Trigonal Y2Al3BN6 from first principles

This crystal was modelled from Ga2Al3BN6 (R3; itself made from AlN by substitution) by replacing Ga by Y.

PBEsol: plane-wave DFT (Quantum ESPRESSO), gave the structure
HSE06: hybrid DFT (VASP), at the PBEsol geometry
PET-OMat-S: machine-learned potential, relaxed for itself
r2SCAN: meta-GGA DFT (VASP), relaxed for itself

Computing times, on virtual CPUs of a shared Intel Xeon server
Method | k-points | One run
PBEsol (Quantum ESPRESSO) | 5×5×5 | 3.4 min on 2 CPUs
r2SCAN (VASP) | 5×5×5 | not given
SCAN+rVV10 (VASP) | 5×5×5 | not given
HSE06 (VASP) | 3×3×3 | not given
HSE12s (VASP) | 3×3×3 | not given
HSE06+BSE (VASP) | 5×5×5 | not given
PET-OMat-S | n/a | under 1 s on 1 CPU
One run is the wall time to compute the 12-atom cell from scratch, at fixed geometry with those k-points, plus any analysis of its bands, orbitals and charges, which differs between methods. The time of a method with +BSE in its name includes its semilocal bands and screening, but not the run whose gap it borrows.

An atom moved by 1.0 Å as the cell relaxed, so its bonds may not be those that it was built with.

Method | Band gap (eV) | Formation energy (eV/atom) | Volume per atom (Å³) | Bulk modulus (GPa)
PBEsol | 2.55 | −1.311 | 12.60 | n/a
HSE06 | 3.80 | n/a | n/a | n/a
PET-OMat-S | n/a | −1.271 | 12.89 | 129
r2SCAN | 3.04 | −1.457 | 12.67 | n/a

In PBEsol the gap is nearly direct; the valence edge is mainly N p. Excitons were added by the Bethe-Salpeter equation (HSE06+BSE, in VASP), on PBEsol bands moved rigidly to the gap of HSE06. The equation's k-mesh and limited bands can put its refractive index 5% off, or 10% near the absorption edge. HSE06's gap is often 1 to 3 eV too narrow in a wide-gap crystal, and about 1 eV in a thin film, which puts the excitons too low by as much, and an index up to 15% too high. In HSE06+BSE, the mean refractive index at 589 nm is 2.50.

At 0 K, PET-OMat-S finds no imaginary vibration at the zone centre.

Trigonal, R3 (No. 146, hexagonal axes), with a = 5.536 Å, c = 17.087 Å
B 3a (0, 0, 0.0464)
N 9b (0.0410, 0.2839, 0.0481), 3a (0, 0, 0.5349), 3a (0, 0, 0.8282), 3a (0, 0, 0.1942)
Al 9b (0.0120, 0.3367, 0.1608)
Y 3a (0, 0, 0.3232), 3a (0, 0, 0.6863)

Al has 4 N at 1.90 to 1.97 Å; B has 3 N at 1.47 Å.